Relaxed structures: VGe2

In VGe2, every Ge atom was replaced by Ga or Pb. Each began in the structure of VGe2, and the atoms and the lattice relaxed within its symmetry.

VGe2 (P6222), relaxed in HSE12:
{"group": "P6_222", "cell": {"a": 4.732, "c": 6.514}, "sites": [["Ge", "6i", 0.1656, 0.3312, 0], ["V", "3c", 0, 0.5, "2/3"]]}

VGa2 (P6222), unstable to distortion according to a learned potential, relaxed in r2SCAN:
{"group": "P6_222", "cell": {"a": 4.863, "c": 6.512}, "sites": [["Ga", "6i", 0.1776, 0.3552, 0], ["V", "3c", 0, 0.5, "2/3"]]}

VGa2 (P6222), unstable to distortion according to a learned potential, relaxed in r2SCAN+rVV10:
{"group": "P6_222", "cell": {"a": 4.842, "c": 6.5}, "sites": [["Ga", "6i", 0.1771, 0.3541, 0], ["V", "3c", 0, 0.5, "2/3"]]}

VGa2 (P6222), unstable to distortion according to a learned potential, relaxed in HSE06:
{"group": "P6_222", "cell": {"a": 4.89, "c": 6.46}, "sites": [["Ga", "6i", 0.1792, 0.3584, 0], ["V", "3c", 0, 0.5, "2/3"]]}

VGa2 (P6222), unstable to distortion according to a learned potential, relaxed in HSE12:
{"group": "P6_222", "cell": {"a": 4.889, "c": 6.429}, "sites": [["Ga", "6i", 0.1799, 0.3598, 0], ["V", "3c", 0, 0.5, "2/3"]]}

VPb2 (P6222), spin-polarized, not the ground state, unstable to distortion according to a learned potential, relaxed in r2SCAN+rVV10:
{"group": "P6_222", "cell": {"a": 5.583, "c": 8.131}, "sites": [["Pb", "6i", 0.1711, 0.3421, 0], ["V", "3c", 0, 0.5, "2/3"]]}

VPb2 (P6222), spin-polarized, not the ground state, unstable to distortion according to a learned potential, relaxed in HSE06:
{"group": "P6_222", "cell": {"a": 5.637, "c": 8.42}, "sites": [["Pb", "6i", 0.1697, 0.3393, 0], ["V", "3c", 0, 0.5, "2/3"]]}

VPb2 (P6222), spin-polarized, not the ground state, unstable to distortion according to a learned potential, relaxed in HSE12:
{"group": "P6_222", "cell": {"a": 5.638, "c": 8.474}, "sites": [["Pb", "6i", 0.1693, 0.3386, 0], ["V", "3c", 0, 0.5, "2/3"]]}
